Relaxed structures: CdHgSeTe

In CdHgSeTe, every Cd atom was replaced by Mg, Zn or Pb. Each began in the structure of CdHgSeTe, and the atoms and the lattice relaxed within its symmetry.

CdHgSeTe (P3m1), relaxed in r2SCAN (VASP):
{"group": "P3m1", "cell": {"a": 4.509, "c": 22.006}, "sites": [["Cd", "1a", 0, 0, 0.3477], ["Cd", "1b", "1/3", "2/3", 0.9953], ["Cd", "1c", "2/3", "1/3", 0.6609], ["Hg", "1a", 0, 0, 0.8189], ["Hg", "1b", "1/3", "2/3", 0.5047], ["Hg", "1c", "2/3", "1/3", 0.1724], ["Se", "1a", 0, 0, 0.4683], ["Se", "1b", "1/3", "2/3", 0.6269], ["Se", "1c", "2/3", "1/3", 0.7821], ["Te", "1a", 0, 0, 0.9482], ["Te", "1b", "1/3", "2/3", 0.124], ["Te", "1c", "2/3", "1/3", 0.3006]]}

CdHgSeTe (P3m1), relaxed in PBEsol (VASP):
{"group": "P3m1", "cell": {"a": 4.468, "c": 21.829}, "sites": [["Cd", "1a", 0, 0, 0.3476], ["Cd", "1b", "1/3", "2/3", 0.9955], ["Cd", "1c", "2/3", "1/3", 0.6611], ["Hg", "1a", 0, 0, 0.8191], ["Hg", "1b", "1/3", "2/3", 0.5044], ["Hg", "1c", "2/3", "1/3", 0.1724], ["Se", "1a", 0, 0, 0.4681], ["Se", "1b", "1/3", "2/3", 0.6268], ["Se", "1c", "2/3", "1/3", 0.7824], ["Te", "1a", 0, 0, 0.9484], ["Te", "1b", "1/3", "2/3", 0.1239], ["Te", "1c", "2/3", "1/3", 0.3003]]}

CdHgSeTe (P3m1), relaxed in BEEF-vdW (VASP):
{"group": "P3m1", "cell": {"a": 4.609, "c": 22.489}, "sites": [["Cd", "1a", 0, 0, 0.3471], ["Cd", "1b", "1/3", "2/3", 0.9953], ["Cd", "1c", "2/3", "1/3", 0.6612], ["Hg", "1a", 0, 0, 0.8194], ["Hg", "1b", "1/3", "2/3", 0.5046], ["Hg", "1c", "2/3", "1/3", 0.1724], ["Se", "1a", 0, 0, 0.4673], ["Se", "1b", "1/3", "2/3", 0.627], ["Se", "1c", "2/3", "1/3", 0.7821], ["Te", "1a", 0, 0, 0.949], ["Te", "1b", "1/3", "2/3", 0.1236], ["Te", "1c", "2/3", "1/3", 0.3008]]}

MgHgSeTe (P3m1), relaxed in r2SCAN (VASP):
{"group": "P3m1", "cell": {"a": 4.469, "c": 21.656}, "sites": [["Hg", "1a", 0, 0, 0.8175], ["Hg", "1b", "1/3", "2/3", 0.5062], ["Hg", "1c", "2/3", "1/3", 0.1737], ["Mg", "1a", 0, 0, 0.3486], ["Mg", "1b", "1/3", "2/3", 0.9932], ["Mg", "1c", "2/3", "1/3", 0.6597], ["Se", "1a", 0, 0, 0.4671], ["Se", "1b", "1/3", "2/3", 0.6304], ["Se", "1c", "2/3", "1/3", 0.7785], ["Te", "1a", 0, 0, 0.9488], ["Te", "1b", "1/3", "2/3", 0.1226], ["Te", "1c", "2/3", "1/3", 0.3038]]}

MgHgSeTe (P3m1), relaxed in PBEsol (VASP):
{"group": "P3m1", "cell": {"a": 4.446, "c": 21.538}, "sites": [["Hg", "1a", 0, 0, 0.8169], ["Hg", "1b", "1/3", "2/3", 0.5063], ["Hg", "1c", "2/3", "1/3", 0.1734], ["Mg", "1a", 0, 0, 0.3489], ["Mg", "1b", "1/3", "2/3", 0.9932], ["Mg", "1c", "2/3", "1/3", 0.6596], ["Se", "1a", 0, 0, 0.4682], ["Se", "1b", "1/3", "2/3", 0.6303], ["Se", "1c", "2/3", "1/3", 0.7791], ["Te", "1a", 0, 0, 0.9479], ["Te", "1b", "1/3", "2/3", 0.1231], ["Te", "1c", "2/3", "1/3", 0.303]]}

MgHgSeTe (P3m1), relaxed in BEEF-vdW (VASP):
{"group": "P3m1", "cell": {"a": 4.55, "c": 22.063}, "sites": [["Hg", "1a", 0, 0, 0.8185], ["Hg", "1b", "1/3", "2/3", 0.5062], ["Hg", "1c", "2/3", "1/3", 0.1739], ["Mg", "1a", 0, 0, 0.3478], ["Mg", "1b", "1/3", "2/3", 0.9932], ["Mg", "1c", "2/3", "1/3", 0.6599], ["Se", "1a", 0, 0, 0.4656], ["Se", "1b", "1/3", "2/3", 0.6308], ["Se", "1c", "2/3", "1/3", 0.778], ["Te", "1a", 0, 0, 0.9502], ["Te", "1b", "1/3", "2/3", 0.1216], ["Te", "1c", "2/3", "1/3", 0.3043]]}

ZnHgSeTe (P3m1), relaxed in r2SCAN (VASP):
{"group": "P3m1", "cell": {"a": 4.339, "c": 21.306}, "sites": [["Hg", "1a", 0, 0, 0.8213], ["Hg", "1b", "1/3", "2/3", 0.5059], ["Hg", "1c", "2/3", "1/3", 0.1753], ["Se", "1a", 0, 0, 0.4609], ["Se", "1b", "1/3", "2/3", 0.631], ["Se", "1c", "2/3", "1/3", 0.7762], ["Te", "1a", 0, 0, 0.9536], ["Te", "1b", "1/3", "2/3", 0.1178], ["Te", "1c", "2/3", "1/3", 0.306], ["Zn", "1a", 0, 0, 0.3464], ["Zn", "1b", "1/3", "2/3", 0.9943], ["Zn", "1c", "2/3", "1/3", 0.6614]]}

ZnHgSeTe (P3m1), relaxed in PBEsol (VASP):
{"group": "P3m1", "cell": {"a": 4.31, "c": 21.132}, "sites": [["Hg", "1a", 0, 0, 0.821], ["Hg", "1b", "1/3", "2/3", 0.5059], ["Hg", "1c", "2/3", "1/3", 0.175], ["Se", "1a", 0, 0, 0.4615], ["Se", "1b", "1/3", "2/3", 0.6313], ["Se", "1c", "2/3", "1/3", 0.7766], ["Te", "1a", 0, 0, 0.9534], ["Te", "1b", "1/3", "2/3", 0.1178], ["Te", "1c", "2/3", "1/3", 0.3059], ["Zn", "1a", 0, 0, 0.3465], ["Zn", "1b", "1/3", "2/3", 0.9939], ["Zn", "1c", "2/3", "1/3", 0.6612]]}

ZnHgSeTe (P3m1), relaxed in BEEF-vdW (VASP):
{"group": "P3m1", "cell": {"a": 4.433, "c": 21.786}, "sites": [["Hg", "1a", 0, 0, 0.8213], ["Hg", "1b", "1/3", "2/3", 0.5059], ["Hg", "1c", "2/3", "1/3", 0.1752], ["Se", "1a", 0, 0, 0.4607], ["Se", "1b", "1/3", "2/3", 0.631], ["Se", "1c", "2/3", "1/3", 0.776], ["Te", "1a", 0, 0, 0.9538], ["Te", "1b", "1/3", "2/3", 0.1175], ["Te", "1c", "2/3", "1/3", 0.3062], ["Zn", "1a", 0, 0, 0.3467], ["Zn", "1b", "1/3", "2/3", 0.9941], ["Zn", "1c", "2/3", "1/3", 0.6616]]}

PbHgSeTe (P3m1), unstable to distortion according to a learned potential, relaxed in r2SCAN (VASP):
{"group": "P3m1", "cell": {"a": 4.487, "c": 25.867}, "sites": [["Hg", "1a", 0, 0, 0.8186], ["Hg", "1b", "1/3", "2/3", 0.5052], ["Hg", "1c", "2/3", "1/3", 0.1736], ["Pb", "1a", 0, 0, 0.35], ["Pb", "1b", "1/3", "2/3", 0.997], ["Pb", "1c", "2/3", "1/3", 0.6648], ["Se", "1a", 0, 0, 0.4781], ["Se", "1b", "1/3", "2/3", 0.6146], ["Se", "1c", "2/3", "1/3", 0.7922], ["Te", "1a", 0, 0, 0.9347], ["Te", "1b", "1/3", "2/3", 0.1341], ["Te", "1c", "2/3", "1/3", 0.2873]]}

PbHgSeTe (P3m1), unstable to distortion according to a learned potential, relaxed in PBEsol (VASP):
{"group": "P3m1", "cell": {"a": 4.459, "c": 25.376}, "sites": [["Hg", "1a", 0, 0, 0.8188], ["Hg", "1b", "1/3", "2/3", 0.5052], ["Hg", "1c", "2/3", "1/3", 0.1738], ["Pb", "1a", 0, 0, 0.3509], ["Pb", "1b", "1/3", "2/3", 0.9978], ["Pb", "1c", "2/3", "1/3", 0.6653], ["Se", "1a", 0, 0, 0.4771], ["Se", "1b", "1/3", "2/3", 0.6145], ["Se", "1c", "2/3", "1/3", 0.7914], ["Te", "1a", 0, 0, 0.9346], ["Te", "1b", "1/3", "2/3", 0.1333], ["Te", "1c", "2/3", "1/3", 0.2872]]}

PbHgSeTe (P3m1), unstable to distortion according to a learned potential, relaxed in BEEF-vdW (VASP):
{"group": "P3m1", "cell": {"a": 4.613, "c": 26.128}, "sites": [["Hg", "1a", 0, 0, 0.8179], ["Hg", "1b", "1/3", "2/3", 0.5051], ["Hg", "1c", "2/3", "1/3", 0.1732], ["Pb", "1a", 0, 0, 0.3502], ["Pb", "1b", "1/3", "2/3", 0.9971], ["Pb", "1c", "2/3", "1/3", 0.6645], ["Se", "1a", 0, 0, 0.4769], ["Se", "1b", "1/3", "2/3", 0.616], ["Se", "1c", "2/3", "1/3", 0.7908], ["Te", "1a", 0, 0, 0.936], ["Te", "1b", "1/3", "2/3", 0.1334], ["Te", "1c", "2/3", "1/3", 0.2887]]}

PbHgSeTe (P3m1), held on the lattice of CdHgSeTe, relaxed in r2SCAN (VASP):
{"group": "P3m1", "cell": {"a": 4.509, "c": 22.017}, "sites": [["Hg", "1a", 0, 0, 0.7859], ["Hg", "1b", "1/3", "2/3", 0.4878], ["Hg", "1c", "2/3", "1/3", 0.1716], ["Pb", "1a", 0, 0, 0.3652], ["Pb", "1b", "1/3", "2/3", 0.9905], ["Pb", "1c", "2/3", "1/3", 0.6664], ["Se", "1a", 0, 0, 0.5055], ["Se", "1b", "1/3", "2/3", 0.6166], ["Se", "1c", "2/3", "1/3", 0.8046], ["Te", "1a", 0, 0, 0.9231], ["Te", "1b", "1/3", "2/3", 0.1344], ["Te", "1c", "2/3", "1/3", 0.2984]]}

PbHgSeTe (P3m1), held on the lattice of CdHgSeTe, relaxed in PBEsol (VASP):
{"group": "P3m1", "cell": {"a": 4.469, "c": 21.834}, "sites": [["Hg", "1a", 0, 0, 0.7803], ["Hg", "1b", "1/3", "2/3", 0.4845], ["Hg", "1c", "2/3", "1/3", 0.173], ["Pb", "1a", 0, 0, 0.3687], ["Pb", "1b", "1/3", "2/3", 0.9888], ["Pb", "1c", "2/3", "1/3", 0.6684], ["Se", "1a", 0, 0, 0.5107], ["Se", "1b", "1/3", "2/3", 0.6151], ["Se", "1c", "2/3", "1/3", 0.8089], ["Te", "1a", 0, 0, 0.9196], ["Te", "1b", "1/3", "2/3", 0.1323], ["Te", "1c", "2/3", "1/3", 0.2996]]}

PbHgSeTe (P3m1), held on the lattice of CdHgSeTe, relaxed in BEEF-vdW (VASP):
{"group": "P3m1", "cell": {"a": 4.608, "c": 22.502}, "sites": [["Hg", "1a", 0, 0, 0.7859], ["Hg", "1b", "1/3", "2/3", 0.4882], ["Hg", "1c", "2/3", "1/3", 0.1718], ["Pb", "1a", 0, 0, 0.3648], ["Pb", "1b", "1/3", "2/3", 0.9899], ["Pb", "1c", "2/3", "1/3", 0.6663], ["Se", "1a", 0, 0, 0.5048], ["Se", "1b", "1/3", "2/3", 0.6175], ["Se", "1c", "2/3", "1/3", 0.8045], ["Te", "1a", 0, 0, 0.9236], ["Te", "1b", "1/3", "2/3", 0.1334], ["Te", "1c", "2/3", "1/3", 0.2991]]}
